Relaxed structures: Cu2ZnSiTe4

Biaxial strain was applied to Cu2ZnSiTe4 in the (100) plane. Positive strain is tensile. The atoms and the rest of the lattice relaxed, so that the only stress is the imposed one.

Cu2ZnSiTe4 (I-42m), relaxed in BEEF-vdW (VASP):
{"group": "I-42m", "cell": {"a": 6.089, "c": 12.098}, "sites": [["Cu", "4d", 0, 0.5, 0.25], ["Si", "2b", 0, 0, 0.5], ["Te", "8i", 0.2399, 0.2399, 0.629], ["Zn", "2a", 0, 0, 0]]}

Cu2ZnSiTe4 (I-42m), relaxed in HISS+SOC (our DFT code):
{"group": "I-42m", "cell": {"a": 5.967, "c": 11.96}, "sites": [["Cu", "4d", 0, 0.5, 0.25], ["Si", "2b", 0, 0, 0.5], ["Te", "8i", 0.2396, 0.2396, 0.6271], ["Zn", "2a", 0, 0, 0]]}

Cu2ZnSiTe4 (I-42m), -2.4% biaxial strain in the (100) plane, relaxed in r2SCAN (our DFT code):
{"group": "I222", "cell": {"a": 5.834, "b": 6.136, "c": 11.615}, "sites": [["Cu", "4j", 0, 0.5, 0.2514], ["Si", "2c", 0, 0, 0.5], ["Te", "8k", 0.2429, 0.2409, 0.3699], ["Zn", "2a", 0, 0, 0]]}

Cu2ZnSiTe4 (I-42m), -2.4% biaxial strain in the (100) plane, relaxed in PBEsol (our DFT code):
{"group": "I222", "cell": {"a": 5.797, "b": 6.104, "c": 11.494}, "sites": [["Cu", "4j", 0, 0.5, 0.2516], ["Si", "2c", 0, 0, 0.5], ["Te", "8k", 0.2443, 0.242, 0.3688], ["Zn", "2a", 0, 0, 0]]}

Cu2ZnSiTe4 (I-42m), -2.4% biaxial strain in the (100) plane, relaxed in HISS+SOC (our DFT code):
{"group": "I222", "cell": {"a": 5.824, "b": 6.121, "c": 11.674}, "sites": [["Cu", "4j", 0, 0.5, 0.2515], ["Si", "2c", 0, 0, 0.5], ["Te", "8k", 0.2409, 0.2387, 0.3721], ["Zn", "2a", 0, 0, 0]]}

Cu2ZnSiTe4 (I-42m), -2.4% biaxial strain in the (100) plane, relaxed in HSE06 (VASP):
{"group": "I222", "cell": {"a": 5.849, "b": 6.141, "c": 11.685}, "sites": [["Cu", "4j", 0, 0.5, 0.2517], ["Si", "2c", 0, 0, 0.5], ["Te", "8k", 0.2409, 0.2385, 0.3713], ["Zn", "2a", 0, 0, 0]]}

Cu2ZnSiTe4 (I-42m), -1.2% biaxial strain in the (100) plane, relaxed in r2SCAN (our DFT code):
{"group": "I222", "cell": {"a": 5.906, "b": 6.057, "c": 11.758}, "sites": [["Cu", "4j", 0, 0.5, 0.2506], ["Si", "2c", 0, 0, 0.5], ["Te", "8k", 0.2423, 0.2414, 0.3702], ["Zn", "2a", 0, 0, 0]]}

Cu2ZnSiTe4 (I-42m), -1.2% biaxial strain in the (100) plane, relaxed in PBEsol (our DFT code):
{"group": "I222", "cell": {"a": 5.869, "b": 6.022, "c": 11.636}, "sites": [["Cu", "4j", 0, 0.5, 0.2507], ["Si", "2c", 0, 0, 0.5], ["Te", "8k", 0.2436, 0.2426, 0.369], ["Zn", "2a", 0, 0, 0]]}

Cu2ZnSiTe4 (I-42m), -1.2% biaxial strain in the (100) plane, relaxed in HISS+SOC (our DFT code):
{"group": "I222", "cell": {"a": 5.896, "b": 6.044, "c": 11.818}, "sites": [["Cu", "4j", 0, 0.5, 0.2507], ["Si", "2c", 0, 0, 0.5], ["Te", "8k", 0.2402, 0.2392, 0.3725], ["Zn", "2a", 0, 0, 0]]}

Cu2ZnSiTe4 (I-42m), -1.2% biaxial strain in the (100) plane, relaxed in HSE06 (VASP):
{"group": "I222", "cell": {"a": 5.921, "b": 6.082, "c": 11.829}, "sites": [["Cu", "4j", 0, 0.5, 0.2509], ["Si", "2c", 0, 0, 0.5], ["Te", "8k", 0.24, 0.2388, 0.3717], ["Zn", "2a", 0, 0, 0]]}

Cu2ZnSiTe4 (I-42m), +1.2% biaxial strain in the (100) plane, relaxed in r2SCAN (our DFT code):
{"group": "I222", "cell": {"a": 5.899, "b": 6.05, "c": 12.043}, "sites": [["Cu", "4j", 0, 0.5, 0.2505], ["Si", "2c", 0, 0, 0.5], ["Te", "8k", 0.2421, 0.2413, 0.6292], ["Zn", "2a", 0, 0, 0]]}

Cu2ZnSiTe4 (I-42m), +1.2% biaxial strain in the (100) plane, relaxed in PBEsol (our DFT code):
{"group": "I222", "cell": {"a": 5.857, "b": 6.011, "c": 11.918}, "sites": [["Cu", "4j", 0, 0.5, 0.2505], ["Si", "2c", 0, 0, 0.5], ["Te", "8k", 0.2434, 0.2425, 0.6306], ["Zn", "2a", 0, 0, 0]]}

Cu2ZnSiTe4 (I-42m), +1.2% biaxial strain in the (100) plane, relaxed in HISS+SOC (our DFT code):
{"group": "I222", "cell": {"a": 5.89, "b": 6.039, "c": 12.105}, "sites": [["Cu", "4j", 0, 0.5, 0.2505], ["Si", "2c", 0, 0, 0.5], ["Te", "8k", 0.2399, 0.2391, 0.6266], ["Zn", "2a", 0, 0, 0]]}

Cu2ZnSiTe4 (I-42m), +1.2% biaxial strain in the (100) plane, relaxed in HSE06 (VASP):
{"group": "I222", "cell": {"a": 5.922, "b": 6.065, "c": 12.116}, "sites": [["Cu", "4j", 0, 0.5, 0.2505], ["Si", "2c", 0, 0, 0.5], ["Te", "8k", 0.2397, 0.2388, 0.6275], ["Zn", "2a", 0, 0, 0]]}

Cu2ZnSiTe4 (I-42m), +2.4% biaxial strain in the (100) plane, relaxed in r2SCAN (our DFT code):
{"group": "I222", "cell": {"a": 5.818, "b": 6.121, "c": 12.186}, "sites": [["Cu", "4j", 0, 0.5, 0.2508], ["Si", "2c", 0, 0, 0.5], ["Te", "8k", 0.2423, 0.2409, 0.6289], ["Zn", "2a", 0, 0, 0]]}

Cu2ZnSiTe4 (I-42m), +2.4% biaxial strain in the (100) plane, relaxed in PBEsol (our DFT code):
{"group": "I222", "cell": {"a": 5.773, "b": 6.082, "c": 12.06}, "sites": [["Cu", "4j", 0, 0.5, 0.2509], ["Si", "2c", 0, 0, 0.5], ["Te", "8k", 0.2437, 0.2421, 0.6303], ["Zn", "2a", 0, 0, 0]]}

Cu2ZnSiTe4 (I-42m), +2.4% biaxial strain in the (100) plane, relaxed in BEEF-vdW (VASP):
{"group": "I222", "cell": {"a": 5.926, "b": 6.236, "c": 12.388}, "sites": [["Cu", "4j", 0, 0.5, 0.2511], ["Si", "2c", 0, 0, 0.5], ["Te", "8k", 0.2405, 0.2389, 0.6283], ["Zn", "2a", 0, 0, 0]]}

Cu2ZnSiTe4 (I-42m), +2.4% biaxial strain in the (100) plane, relaxed in HISS+SOC (our DFT code):
{"group": "I222", "cell": {"a": 5.813, "b": 6.11, "c": 12.248}, "sites": [["Cu", "4j", 0, 0.5, 0.2509], ["Si", "2c", 0, 0, 0.5], ["Te", "8k", 0.2401, 0.2386, 0.6262], ["Zn", "2a", 0, 0, 0]]}

Cu2ZnSiTe4 (I-42m), +2.4% biaxial strain in the (100) plane, relaxed in HSE06 (VASP):
{"group": "I222", "cell": {"a": 5.842, "b": 6.136, "c": 12.26}, "sites": [["Cu", "4j", 0, 0.5, 0.251], ["Si", "2c", 0, 0, 0.5], ["Te", "8k", 0.24, 0.2383, 0.627], ["Zn", "2a", 0, 0, 0]]}

Cu2ZnSiTe4 (I-42m), +2.4% biaxial strain in the (100) plane, relaxed in LDA (SIESTA):
{"group": "I222", "cell": {"a": 5.764, "b": 6.082, "c": 12.043}, "sites": [["Cu", "4j", 0, 0.5, 0.2516], ["Si", "2c", 0, 0, 0.5], ["Te", "8k", 0.2447, 0.2422, 0.6302], ["Zn", "2a", 0, 0, 0]]}

Cu2ZnSiTe4 (I-42m), +2.4% biaxial strain in the (100) plane, other dimensions held, relaxed in r2SCAN (our DFT code):
{"group": "I222", "cell": {"a": 5.978, "b": 6.121, "c": 12.186}, "sites": [["Cu", "4j", 0, 0.5, 0.2504], ["Si", "2c", 0, 0, 0.5], ["Te", "8k", 0.2412, 0.2405, 0.629], ["Zn", "2a", 0, 0, 0]]}

Cu2ZnSiTe4 (I-42m), +2.4% biaxial strain in the (100) plane, other dimensions held, relaxed in PBEsol (our DFT code):
{"group": "I222", "cell": {"a": 5.94, "b": 6.082, "c": 12.06}, "sites": [["Cu", "4j", 0, 0.5, 0.2504], ["Si", "2c", 0, 0, 0.5], ["Te", "8k", 0.2425, 0.2418, 0.6305], ["Zn", "2a", 0, 0, 0]]}

Cu2ZnSiTe4 (I-42m), +2.4% biaxial strain in the (100) plane, other dimensions held, relaxed in HISS+SOC (our DFT code):
{"group": "I222", "cell": {"a": 5.967, "b": 6.11, "c": 12.248}, "sites": [["Cu", "4j", 0, 0.5, 0.2504], ["Si", "2c", 0, 0, 0.5], ["Te", "8k", 0.2389, 0.2381, 0.6261], ["Zn", "2a", 0, 0, 0]]}

Cu2ZnSiTe4 (I-42m), +2.4% biaxial strain in the (100) plane, other dimensions held, relaxed in HSE06 (VASP):
{"group": "I222", "cell": {"a": 5.993, "b": 6.136, "c": 12.26}, "sites": [["Cu", "4j", 0, 0.5, 0.2505], ["Si", "2c", 0, 0, 0.5], ["Te", "8k", 0.2387, 0.2379, 0.627], ["Zn", "2a", 0, 0, 0]]}
